Crystal record: HfWN (P4/nmm)

This crystal was built from HfCrN (P4/nmm) by replacing Cr by W.

How was it computed?
The geometry is from r2SCAN (our DFT code, 500 eV cutoff) under symmetry constraints. Values from the hybrid HSE06 (our DFT code), PBEsol (our DFT code) and the machine-learned potential PET-OMat-S follow a separate relaxation.

Computing times, on virtual CPUs of a shared AMD EPYC server
Method | k-points | One run
r2SCAN (our DFT code) | 11×11×5 | 37 s on 1 CPU
r2SCAN (VASP) | 11×11×5 | not given
PBEsol (our DFT code) | 11×11×5 | 26 s on 1 CPU
r2SCAN+rVV10 (our DFT code) | 11×11×5 | 27 s on 1 CPU
HSE06 (our DFT code) | 9×9×4 | 36 s on 4 CPUs
PET-OMat-S | n/a | under 1 s on 1 CPU
One run is the wall time to compute the 6-atom cell from scratch, at fixed geometry with those k-points, plus any analysis of its bands, orbitals and charges, which differs between methods.

HSE06 tends to make a metal's bands too wide and its moments too large, so a GGA is often nearer to measurement. The density of states is a broadened average over interpolated bands, and can be 20% or more from the value at the Fermi level itself.

Where are the atoms?
The crystal is tetragonal (P4/nmm). Its primitive cell in extended XYZ format, in Å:
6
Lattice="0 2.2594 -2.2594 0 2.2594 2.2594 7.7705 0 0" pbc="T T T"
N 2.87 1.13 -1.13
N 4.9 1.13 1.13
W 0.672 1.13 -1.13
W 7.098 1.13 1.13
Hf 5.126 1.13 -1.13
Hf 2.645 1.13 1.13

What is known of its stability?
At 0 K, PBEsol finds no imaginary vibration at the zone centre.

What does the calculation predict?
Property | r2SCAN | HSE06 | PBEsol | PET-OMat-S
Formation energy (eV/atom) | −1.212 | −1.132 | −1.199 | −1.131
Volume per atom (Å³) | 13.22 | 13.17 | 13.02 | 13.39
Bulk modulus (GPa) | 284 | 289 | 288 | 259
Density of states at E_F (states/eV per atom) | 0.40 | 0.36 | 0.42 | n/a
Shear modulus (GPa) | 160 | 162 | 162 | 133
Debye temperature from elasticity (K) | 446 | 449 | 448 | 408
Highest phonon at Γ (cm⁻¹) | n/a | 587 | 601 | 550

It has no band gap in r2SCAN, and the states at the Fermi level are mainly W d and Hf d. It has none in HSE06 either.